Relaxed structures: InAlAsSb

In InAlAsSb, every Sb atom was replaced by P or Bi. Each began in the structure of InAlAsSb, and the atoms and the lattice relaxed within its symmetry.

InAlAsBi (P3m1), held on the lattice of InAlAsSb, relaxed in PBE (Quantum ESPRESSO):
{"group": "P3m1", "cell": {"a": 4.378, "c": 7.181}, "sites": [["Al", "1a", 0, 0, 0.5206], ["As", "1a", 0, 0, 0.8631], ["Bi", "1c", "2/3", "1/3", 0.3856], ["In", "1c", "2/3", "1/3", 0.9827]]}
